Relaxed structures: Sc4Os7Ge6

One point defect at a time was put into Sc4Os7Ge6: Sc vacancy; Os vacancy (6-fold site). The perfect cell has 34 atoms. Its lattice was held, and the atoms relaxed.

A neutral Sc vacancy in Sc4Os7Ge6 (Im-3m), 34-atom cell, relaxed in r2SCAN (VASP):
{"group": "R-3m", "cell": {"a": 11.508, "c": 14.094}, "sites": [["Ge", "18h", 0.0974, 0.1948, 0.1483], ["Ge", "18h", 0.1045, 0.2091, 0.6445], ["Os", "6c", 0, 0, 0.2608], ["Os", "18f", 0, 0.237, 0], ["Os", "18g", 0, 0.2525, 0.5], ["Sc", "3b", 0, 0, 0.5], ["Sc", "9d", 0, 0.5, 0.5], ["Sc", "9e", 0, 0.5, 0]]}

A neutral Sc vacancy in Sc4Os7Ge6 (Im-3m), 34-atom cell, relaxed in PBEsol (VASP):
{"group": "R-3m", "cell": {"a": 11.445, "c": 14.018}, "sites": [["Ge", "18h", 0.097, 0.1941, 0.1489], ["Ge", "18h", 0.1043, 0.2086, 0.645], ["Os", "6c", 0, 0, 0.2612], ["Os", "18f", 0, 0.2373, 0], ["Os", "18g", 0, 0.2529, 0.5], ["Sc", "3b", 0, 0, 0.5], ["Sc", "9d", 0, 0.5, 0.5], ["Sc", "9e", 0, 0.5, 0]]}

A neutral Os vacancy (6-fold site) in Sc4Os7Ge6 (Im-3m), 34-atom cell, relaxed in r2SCAN (VASP):
{"group": "Pm-3m", "cell": {"a": 8.137}, "sites": [["Ge", "6e", 0, 0, 0.3139], ["Ge", "6f", 0.1959, 0.5, 0.5], ["Os", "1b", 0.5, 0.5, 0.5], ["Os", "12h", 0, 0.2543, 0.5], ["Sc", "8g", 0.2551, 0.2551, 0.2551]]}

A neutral Os vacancy (6-fold site) in Sc4Os7Ge6 (Im-3m), 34-atom cell, relaxed in PBEsol (VASP):
{"group": "Pm-3m", "cell": {"a": 8.093}, "sites": [["Ge", "6e", 0, 0, 0.3038], ["Ge", "6f", 0.1958, 0.5, 0.5], ["Os", "1b", 0.5, 0.5, 0.5], ["Os", "12h", 0, 0.2518, 0.5], ["Sc", "8g", 0.2545, 0.2545, 0.2545]]}
